Relaxed structures: SrFeRhP2

In SrFeRhP2, every Rh atom was replaced by Ir or Pt. Each began in the structure of SrFeRhP2, and the atoms and the lattice relaxed within its symmetry.

SrFeRhP2 (I-4m2), relaxed in optB88-vdW (VASP):
{"group": "I-4m2", "cell": {"a": 3.891, "c": 11.705}, "sites": [["Fe", "2c", 0, 0.5, 0.25], ["P", "4e", 0, 0, 0.3538], ["Rh", "2d", 0, 0.5, 0.75], ["Sr", "2a", 0, 0, 0]]}

SrFeRhP2 (I-4m2), relaxed in vdW-DF3-opt2 (Quantum ESPRESSO):
{"group": "I-4m2", "cell": {"a": 3.865, "c": 11.587}, "sites": [["Fe", "2c", 0, 0.5, 0.25], ["P", "4e", 0, 0, 0.3542], ["Rh", "2d", 0, 0.5, 0.75], ["Sr", "2a", 0, 0, 0]]}

SrFeRhP2 (I-4m2), relaxed in LAK (VASP):
{"group": "I-4m2", "cell": {"a": 3.906, "c": 11.886}, "sites": [["Fe", "2c", 0, 0.5, 0.25], ["P", "4e", 0, 0, 0.3506], ["Rh", "2d", 0, 0.5, 0.75], ["Sr", "2a", 0, 0, 0]]}

SrFeIrP2 (I-4m2), relaxed in PBEsol (our DFT code):
{"group": "I-4m2", "cell": {"a": 3.858, "c": 11.531}, "sites": [["Fe", "2c", 0, 0.5, 0.25], ["Ir", "2d", 0, 0.5, 0.75], ["P", "4e", 0, 0, 0.3542], ["Sr", "2a", 0, 0, 0]]}

SrFeIrP2 (I-4m2), relaxed in HSE06 (our DFT code):
{"group": "I-4m2", "cell": {"a": 3.88, "c": 11.581}, "sites": [["Fe", "2c", 0, 0.5, 0.25], ["Ir", "2d", 0, 0.5, 0.75], ["P", "4e", 0, 0, 0.3505], ["Sr", "2a", 0, 0, 0]]}

SrFePtP2 (I-4m2), relaxed in PBEsol (our DFT code):
{"group": "I-4m2", "cell": {"a": 3.826, "c": 11.837}, "sites": [["Fe", "2c", 0, 0.5, 0.25], ["P", "4e", 0, 0, 0.3596], ["Pt", "2d", 0, 0.5, 0.75], ["Sr", "2a", 0, 0, 0]]}

SrFePtP2 (I-4m2), relaxed in optB88-vdW (VASP):
{"group": "I-4m2", "cell": {"a": 3.88, "c": 12.017}, "sites": [["Fe", "2c", 0, 0.5, 0.25], ["P", "4e", 0, 0, 0.3599], ["Pt", "2d", 0, 0.5, 0.75], ["Sr", "2a", 0, 0, 0]]}

SrFePtP2 (I-4m2), relaxed in vdW-DF3-opt2 (Quantum ESPRESSO):
{"group": "I-4m2", "cell": {"a": 3.853, "c": 11.906}, "sites": [["Fe", "2c", 0, 0.5, 0.25], ["P", "4e", 0, 0, 0.3601], ["Pt", "2d", 0, 0.5, 0.75], ["Sr", "2a", 0, 0, 0]]}

SrFePtP2 (I-4m2), relaxed in LAK (VASP):
{"group": "I-4m2", "cell": {"a": 3.885, "c": 12.17}, "sites": [["Fe", "2c", 0, 0.5, 0.25], ["P", "4e", 0, 0, 0.3562], ["Pt", "2d", 0, 0.5, 0.75], ["Sr", "2a", 0, 0, 0]]}

SrFePtP2 (I-4m2), relaxed in HSE06 (our DFT code):
{"group": "I-4m2", "cell": {"a": 3.851, "c": 11.837}, "sites": [["Fe", "2c", 0, 0.5, 0.25], ["P", "4e", 0, 0, 0.3574], ["Pt", "2d", 0, 0.5, 0.75], ["Sr", "2a", 0, 0, 0]]}
